Relaxed structures: TiMo2ReS8

Biaxial strain was applied to TiMo2ReS8 in the (0001) plane. Positive strain is tensile. The atoms and the rest of the lattice relaxed, so that the only stress is the imposed one.

TiMo2ReS8 (P3m1), +1% biaxial strain in the (0001) plane, spin-polarized, relaxed in PBE+D3(BJ) (VASP):
{"group": "P3m1", "cell": {"a": 3.227, "c": 23.569}, "sites": [["Mo", "1a", 0, 0, 0.1271], ["Mo", "1c", "2/3", "1/3", 0.8738], ["Re", "1c", "2/3", "1/3", 0.3773], ["S", "1a", 0, 0, 0.3141], ["S", "1a", 0, 0, 0.4413], ["S", "1a", 0, 0, 0.8084], ["S", "1a", 0, 0, 0.939], ["S", "1c", "2/3", "1/3", 0.0617], ["S", "1c", "2/3", "1/3", 0.1924], ["S", "1c", "2/3", "1/3", 0.5569], ["S", "1c", "2/3", "1/3", 0.686], ["Ti", "1a", 0, 0, 0.6221]]}

TiMo2ReS8 (P3m1), +2% biaxial strain in the (0001) plane, spin-polarized, relaxed in PBE+D3(BJ) (VASP):
{"group": "P3m1", "cell": {"a": 3.259, "c": 23.5}, "sites": [["Mo", "1a", 0, 0, 0.1271], ["Mo", "1c", "2/3", "1/3", 0.8738], ["Re", "1c", "2/3", "1/3", 0.3772], ["S", "1a", 0, 0, 0.3146], ["S", "1a", 0, 0, 0.4406], ["S", "1a", 0, 0, 0.8086], ["S", "1a", 0, 0, 0.9388], ["S", "1c", "2/3", "1/3", 0.0619], ["S", "1c", "2/3", "1/3", 0.1921], ["S", "1c", "2/3", "1/3", 0.5572], ["S", "1c", "2/3", "1/3", 0.6859], ["Ti", "1a", 0, 0, 0.6222]]}

TiMo2ReS8 (P3m1), +3% biaxial strain in the (0001) plane, spin-polarized, relaxed in PBE+D3(BJ) (VASP):
{"group": "P3m1", "cell": {"a": 3.291, "c": 23.44}, "sites": [["Mo", "1a", 0, 0, 0.127], ["Mo", "1c", "2/3", "1/3", 0.8739], ["Re", "1c", "2/3", "1/3", 0.3771], ["S", "1a", 0, 0, 0.3153], ["S", "1a", 0, 0, 0.4396], ["S", "1a", 0, 0, 0.8089], ["S", "1a", 0, 0, 0.9386], ["S", "1c", "2/3", "1/3", 0.062], ["S", "1c", "2/3", "1/3", 0.1917], ["S", "1c", "2/3", "1/3", 0.5576], ["S", "1c", "2/3", "1/3", 0.686], ["Ti", "1a", 0, 0, 0.6224]]}

TiMo2ReS8 (P3m1), +3% biaxial strain in the (0001) plane, other dimensions held, spin-polarized, relaxed in PBE+D3(BJ) (VASP):
{"group": "P3m1", "cell": {"a": 3.291, "c": 23.641}, "sites": [["Mo", "1a", 0, 0, 0.1271], ["Mo", "1c", "2/3", "1/3", 0.8738], ["Re", "1c", "2/3", "1/3", 0.3773], ["S", "1a", 0, 0, 0.3159], ["S", "1a", 0, 0, 0.4393], ["S", "1a", 0, 0, 0.8094], ["S", "1a", 0, 0, 0.9381], ["S", "1c", "2/3", "1/3", 0.0627], ["S", "1c", "2/3", "1/3", 0.1913], ["S", "1c", "2/3", "1/3", 0.5578], ["S", "1c", "2/3", "1/3", 0.6853], ["Ti", "1a", 0, 0, 0.6221]]}
